Relaxed structures: FeCoSn4

In FeCoSn4, a fraction x of the Sn atoms was replaced by Si. Every composition used one cell of 6 atoms with 4 of these sites, and the atoms and the lattice relaxed.

FeCoSn4 (I422), spin-polarized, relaxed in HSE06 (our DFT code) (doubtful):
{"group": "I422", "cell": {"a": 6.653, "c": 5.394}, "sites": [["Co", "2b", 0, 0, 0.5], ["Fe", "2a", 0, 0, 0], ["Sn", "8j", 0.162, 0.338, 0.25]]}

FeCoSn4 (I422), spin-polarized, relaxed in LDA (SIESTA):
{"group": "I422", "cell": {"a": 6.274, "c": 5.363}, "sites": [["Co", "2b", 0, 0, 0.5], ["Fe", "2a", 0, 0, 0], ["Sn", "8j", 0.1656, 0.3344, 0.25]]}

FeCoSn2Si2 (C2), unstable to distortion according to a learned potential, relaxed in r2SCAN (our DFT code):
{"group": "C2", "cell": {"a": 7.843, "b": 5.873, "c": 5.166, "beta": 130.77}, "sites": [["Co", "2b", 0, 0.9816, 0.5], ["Fe", "2a", 0, 0.9875, 0], ["Si", "4c", 0.1732, 0.6732, 0.9215], ["Sn", "4c", 0.1526, 0.3422, 0.4035]]}

FeCoSn2Si2 (C2), unstable to distortion according to a learned potential, relaxed in HSE06 (our DFT code):
{"group": "C2", "cell": {"a": 7.81, "b": 5.828, "c": 5.159, "beta": 131.03}, "sites": [["Co", "2b", 0, 0.9819, 0.5], ["Fe", "2a", 0, 0.987, 0], ["Si", "4c", 0.1742, 0.6746, 0.9225], ["Sn", "4c", 0.1542, 0.341, 0.4049]]}

FeCoSn2Si2 (C2), unstable to distortion according to a learned potential, relaxed in LDA (SIESTA):
{"group": "C2", "cell": {"a": 7.775, "b": 5.827, "c": 5.114, "beta": 130.7}, "sites": [["Co", "2b", 0, 0.9817, 0.5], ["Fe", "2a", 0, 0.9873, 0], ["Si", "4c", 0.172, 0.6722, 0.921], ["Sn", "4c", 0.1517, 0.3433, 0.4026]]}

FeCoSnSi3 (C2), relaxed in r2SCAN (our DFT code):
{"group": "C2", "cell": {"a": 5.043, "b": 7.806, "c": 4.805, "beta": 121.37}, "sites": [["Co", "2a", 0, 0.511, 0], ["Fe", "2a", 0, 0.0086, 0], ["Si", "2b", 0, 0.0673, 0.5], ["Si", "4c", 0.1588, 0.7557, 0.8203], ["Sn", "2b", 0, 0.4017, 0.5]]}

FeCoSi4 (I422), relaxed in r2SCAN (our DFT code):
{"group": "I422", "cell": {"a": 5.433, "c": 4.839}, "sites": [["Co", "2b", 0, 0, 0.5], ["Fe", "2a", 0, 0, 0], ["Si", "8j", 0.1588, 0.3412, 0.25]]}

FeCoSi4 (I422), relaxed in HSE06 (our DFT code):
{"group": "I422", "cell": {"a": 5.396, "c": 4.838}, "sites": [["Co", "2b", 0, 0, 0.5], ["Fe", "2a", 0, 0, 0], ["Si", "8j", 0.161, 0.339, 0.25]]}

FeCoSi4 (I422), relaxed in LDA (SIESTA):
{"group": "I422", "cell": {"a": 5.402, "c": 4.806}, "sites": [["Co", "2b", 0, 0, 0.5], ["Fe", "2a", 0, 0, 0], ["Si", "8j", 0.1584, 0.3416, 0.25]]}
